Relaxed structures: TiSnSe4

Biaxial strain was applied to TiSnSe4 in the (0001) plane. Positive strain is tensile. The atoms and the rest of the lattice relaxed, so that the only stress is the imposed one.

TiSnSe4 (P3m1), -1% biaxial strain in the (0001) plane, relaxed in PBE+D3(BJ) (VASP):
{"group": "P3m1", "cell": {"a": 3.639, "c": 12.141}, "sites": [["Se", "1a", 0, 0, 0.7597], ["Se", "1b", "1/3", "2/3", 0.0037], ["Se", "1b", "1/3", "2/3", 0.4861], ["Se", "1c", "2/3", "1/3", 0.2499], ["Sn", "1c", "2/3", "1/3", 0.6231], ["Ti", "1a", 0, 0, 0.1274]]}

TiSnSe4 (P3m1), +1% biaxial strain in the (0001) plane, relaxed in PBE+D3(BJ) (VASP):
{"group": "P3m1", "cell": {"a": 3.712, "c": 11.885}, "sites": [["Se", "1a", 0, 0, 0.7606], ["Se", "1b", "1/3", "2/3", 0.0042], ["Se", "1b", "1/3", "2/3", 0.4851], ["Se", "1c", "2/3", "1/3", 0.2495], ["Sn", "1c", "2/3", "1/3", 0.6232], ["Ti", "1a", 0, 0, 0.1274]]}

TiSnSe4 (P3m1), +2% biaxial strain in the (0001) plane, relaxed in PBE+D3(BJ) (VASP):
{"group": "P3m1", "cell": {"a": 3.749, "c": 11.783}, "sites": [["Se", "1a", 0, 0, 0.7608], ["Se", "1b", "1/3", "2/3", 0.0045], ["Se", "1b", "1/3", "2/3", 0.485], ["Se", "1c", "2/3", "1/3", 0.2491], ["Sn", "1c", "2/3", "1/3", 0.6233], ["Ti", "1a", 0, 0, 0.1273]]}

TiSnSe4 (P3m1), +2% biaxial strain in the (0001) plane, other dimensions held, relaxed in PBE+D3(BJ) (VASP) (doubtful):
{"group": "P3m1", "cell": {"a": 3.749, "c": 12.081}, "sites": [["Se", "1a", 0, 0, 0.7575], ["Se", "1b", "1/3", "2/3", 0.0072], ["Se", "1b", "1/3", "2/3", 0.4881], ["Se", "1c", "2/3", "1/3", 0.2466], ["Sn", "1c", "2/3", "1/3", 0.623], ["Ti", "1a", 0, 0, 0.1275]]}
